Relaxed structures: Al2B3P4As

In Al2B3P4As, every As atom was replaced by N or Sb. Each began in the structure of Al2B3P4As, and the atoms and the lattice relaxed within its symmetry.

Al2B3P4As (R3m), relaxed in SOGGA (VASP):
{"group": "R3m", "cell": {"a": 3.461, "c": 43.876}, "sites": [["Al", "3a", 0, 0, 0.2054], ["Al", "3a", 0, 0, 0.7954], ["As", "3a", 0, 0, 0.6536], ["B", "3a", 0, 0, 0.0023], ["B", "3a", 0, 0, 0.3938], ["B", "3a", 0, 0, 0.6063], ["P", "3a", 0, 0, 0.0467], ["P", "3a", 0, 0, 0.2595], ["P", "3a", 0, 0, 0.4385], ["P", "3a", 0, 0, 0.8485]]}

Al2B3P4As (R3m), relaxed in r2SCAN+SOC (our DFT code):
{"group": "R3m", "cell": {"a": 3.494, "c": 43.914}, "sites": [["Al", "3a", 0, 0, 0.2046], ["Al", "3a", 0, 0, 0.7952], ["As", "3a", 0, 0, 0.3465], ["B", "3a", 0, 0, 0.3939], ["B", "3a", 0, 0, 0.6057], ["B", "3a", 0, 0, 0.9977], ["P", "3a", 0, 0, 0.1514], ["P", "3a", 0, 0, 0.5607], ["P", "3a", 0, 0, 0.7411], ["P", "3a", 0, 0, 0.9532]]}

Al2B3P4As (R3m), relaxed in r2SCANh (VASP):
{"group": "R3m", "cell": {"a": 3.483, "c": 43.815}, "sites": [["Al", "3a", 0, 0, 0.2046], ["Al", "3a", 0, 0, 0.7952], ["As", "3a", 0, 0, 0.3465], ["B", "3a", 0, 0, 0.3939], ["B", "3a", 0, 0, 0.6058], ["B", "3a", 0, 0, 0.9977], ["P", "3a", 0, 0, 0.1514], ["P", "3a", 0, 0, 0.5608], ["P", "3a", 0, 0, 0.7411], ["P", "3a", 0, 0, 0.9532]]}

Al2B3P4As (R3m), relaxed in LDA (CP2K):
{"group": "R3m", "cell": {"a": 3.45, "c": 43.512}, "sites": [["Al", "3a", 0, 0, 0.2047], ["Al", "3a", 0, 0, 0.795], ["As", "3a", 0, 0, 0.3465], ["B", "3a", 0, 0, 0.3939], ["B", "3a", 0, 0, 0.6059], ["B", "3a", 0, 0, 0.9977], ["P", "3a", 0, 0, 0.1514], ["P", "3a", 0, 0, 0.561], ["P", "3a", 0, 0, 0.7408], ["P", "3a", 0, 0, 0.9532]]}

Al2B3P4N (R3m), unstable to distortion according to a learned potential, relaxed in PBEsol (our DFT code):
{"group": "R3m", "cell": {"a": 3.304, "c": 42.743}, "sites": [["Al", "3a", 0, 0, 0.2107], ["Al", "3a", 0, 0, 0.7957], ["B", "3a", 0, 0, 0.3891], ["B", "3a", 0, 0, 0.6152], ["B", "3a", 0, 0, 0.9963], ["N", "3a", 0, 0, 0.6515], ["P", "3a", 0, 0, 0.0414], ["P", "3a", 0, 0, 0.2657], ["P", "3a", 0, 0, 0.4349], ["P", "3a", 0, 0, 0.8496]]}

Al2B3P4N (R3m), unstable to distortion according to a learned potential, relaxed in r2SCAN+SOC (our DFT code):
{"group": "R3m", "cell": {"a": 3.37, "c": 42.291}, "sites": [["Al", "3a", 0, 0, 0.2092], ["Al", "3a", 0, 0, 0.7954], ["B", "3a", 0, 0, 0.3898], ["B", "3a", 0, 0, 0.6145], ["B", "3a", 0, 0, 0.9966], ["N", "3a", 0, 0, 0.6511], ["P", "3a", 0, 0, 0.0421], ["P", "3a", 0, 0, 0.2649], ["P", "3a", 0, 0, 0.4364], ["P", "3a", 0, 0, 0.85]]}

Al2B3P4N (R3m), unstable to distortion according to a learned potential, relaxed in HSE06 (our DFT code):
{"group": "R3m", "cell": {"a": 3.351, "c": 42.267}, "sites": [["Al", "3a", 0, 0, 0.2094], ["Al", "3a", 0, 0, 0.7953], ["B", "3a", 0, 0, 0.3897], ["B", "3a", 0, 0, 0.6147], ["B", "3a", 0, 0, 0.9965], ["N", "3a", 0, 0, 0.6512], ["P", "3a", 0, 0, 0.042], ["P", "3a", 0, 0, 0.2651], ["P", "3a", 0, 0, 0.4361], ["P", "3a", 0, 0, 0.85]]}

Al2B3P4Sb (R3m), relaxed in PBEsol (our DFT code):
{"group": "R3m", "cell": {"a": 3.552, "c": 44.59}, "sites": [["Al", "3a", 0, 0, 0.2047], ["Al", "3a", 0, 0, 0.7969], ["B", "3a", 0, 0, 0.3971], ["B", "3a", 0, 0, 0.6041], ["B", "3a", 0, 0, 0.9945], ["P", "3a", 0, 0, 0.1521], ["P", "3a", 0, 0, 0.5599], ["P", "3a", 0, 0, 0.7436], ["P", "3a", 0, 0, 0.951], ["Sb", "3a", 0, 0, 0.3461]]}

Al2B3P4Sb (R3m), relaxed in SOGGA (VASP):
{"group": "R3m", "cell": {"a": 3.541, "c": 44.564}, "sites": [["Al", "3a", 0, 0, 0.2047], ["Al", "3a", 0, 0, 0.7968], ["B", "3a", 0, 0, 0.3972], ["B", "3a", 0, 0, 0.6042], ["B", "3a", 0, 0, 0.9943], ["P", "3a", 0, 0, 0.1522], ["P", "3a", 0, 0, 0.5601], ["P", "3a", 0, 0, 0.7435], ["P", "3a", 0, 0, 0.951], ["Sb", "3a", 0, 0, 0.3461]]}

Al2B3P4Sb (R3m), relaxed in r2SCAN+SOC (our DFT code):
{"group": "R3m", "cell": {"a": 3.574, "c": 44.623}, "sites": [["Al", "3a", 0, 0, 0.2027], ["Al", "3a", 0, 0, 0.7953], ["B", "3a", 0, 0, 0.0055], ["B", "3a", 0, 0, 0.3963], ["B", "3a", 0, 0, 0.6027], ["P", "3a", 0, 0, 0.049], ["P", "3a", 0, 0, 0.2559], ["P", "3a", 0, 0, 0.4406], ["P", "3a", 0, 0, 0.848], ["Sb", "3a", 0, 0, 0.654]]}

Al2B3P4Sb (R3m), relaxed in HSE06 (our DFT code):
{"group": "R3m", "cell": {"a": 3.56, "c": 44.567}, "sites": [["Al", "3a", 0, 0, 0.2029], ["Al", "3a", 0, 0, 0.7953], ["B", "3a", 0, 0, 0.0054], ["B", "3a", 0, 0, 0.3961], ["B", "3a", 0, 0, 0.6029], ["P", "3a", 0, 0, 0.049], ["P", "3a", 0, 0, 0.2562], ["P", "3a", 0, 0, 0.4403], ["P", "3a", 0, 0, 0.8479], ["Sb", "3a", 0, 0, 0.654]]}

Al2B3P4Sb (R3m), relaxed in r2SCANh (VASP):
{"group": "R3m", "cell": {"a": 3.562, "c": 44.532}, "sites": [["Al", "3a", 0, 0, 0.2047], ["Al", "3a", 0, 0, 0.7973], ["B", "3a", 0, 0, 0.3973], ["B", "3a", 0, 0, 0.6037], ["B", "3a", 0, 0, 0.9944], ["P", "3a", 0, 0, 0.1521], ["P", "3a", 0, 0, 0.5594], ["P", "3a", 0, 0, 0.7441], ["P", "3a", 0, 0, 0.9509], ["Sb", "3a", 0, 0, 0.346]]}

Al2B3P4Sb (R3m), relaxed in LDA (CP2K):
{"group": "R3m", "cell": {"a": 3.53, "c": 44.202}, "sites": [["Al", "3a", 0, 0, 0.2029], ["Al", "3a", 0, 0, 0.7953], ["B", "3a", 0, 0, 0.0055], ["B", "3a", 0, 0, 0.3961], ["B", "3a", 0, 0, 0.6028], ["P", "3a", 0, 0, 0.049], ["P", "3a", 0, 0, 0.2562], ["P", "3a", 0, 0, 0.4404], ["P", "3a", 0, 0, 0.8479], ["Sb", "3a", 0, 0, 0.6539]]}

Al2B3P4Sb (R3m), held on the lattice of Al2B3P4As, relaxed in r2SCAN (our DFT code):
{"group": "R3m", "cell": {"a": 3.495, "c": 43.913}, "sites": [["Al", "3a", 0, 0, 0.2044], ["Al", "3a", 0, 0, 0.7968], ["B", "3a", 0, 0, 0.3974], ["B", "3a", 0, 0, 0.604], ["B", "3a", 0, 0, 0.9945], ["P", "3a", 0, 0, 0.1521], ["P", "3a", 0, 0, 0.5596], ["P", "3a", 0, 0, 0.7438], ["P", "3a", 0, 0, 0.951], ["Sb", "3a", 0, 0, 0.3463]]}

Al2B3P4Sb (R3m), held on the lattice of Al2B3P4As, relaxed in PBEsol (our DFT code):
{"group": "R3m", "cell": {"a": 3.473, "c": 43.902}, "sites": [["Al", "3a", 0, 0, 0.2044], ["Al", "3a", 0, 0, 0.7964], ["B", "3a", 0, 0, 0.3973], ["B", "3a", 0, 0, 0.6044], ["B", "3a", 0, 0, 0.9944], ["P", "3a", 0, 0, 0.1522], ["P", "3a", 0, 0, 0.5602], ["P", "3a", 0, 0, 0.7434], ["P", "3a", 0, 0, 0.951], ["Sb", "3a", 0, 0, 0.3463]]}

Al2B3P4Sb (R3m), held on the lattice of Al2B3P4As, relaxed in r2SCAN+SOC (our DFT code):
{"group": "R3m", "cell": {"a": 3.495, "c": 43.91}, "sites": [["Al", "3a", 0, 0, 0.2032], ["Al", "3a", 0, 0, 0.7956], ["B", "3a", 0, 0, 0.0055], ["B", "3a", 0, 0, 0.396], ["B", "3a", 0, 0, 0.6026], ["P", "3a", 0, 0, 0.049], ["P", "3a", 0, 0, 0.2562], ["P", "3a", 0, 0, 0.4404], ["P", "3a", 0, 0, 0.8479], ["Sb", "3a", 0, 0, 0.6537]]}

Al2B3P4Sb (R3m), held on the lattice of Al2B3P4As, relaxed in HSE06 (our DFT code):
{"group": "R3m", "cell": {"a": 3.482, "c": 43.872}, "sites": [["Al", "3a", 0, 0, 0.2044], ["Al", "3a", 0, 0, 0.7966], ["B", "3a", 0, 0, 0.3973], ["B", "3a", 0, 0, 0.6042], ["B", "3a", 0, 0, 0.9946], ["P", "3a", 0, 0, 0.1521], ["P", "3a", 0, 0, 0.5599], ["P", "3a", 0, 0, 0.7436], ["P", "3a", 0, 0, 0.951], ["Sb", "3a", 0, 0, 0.3462]]}
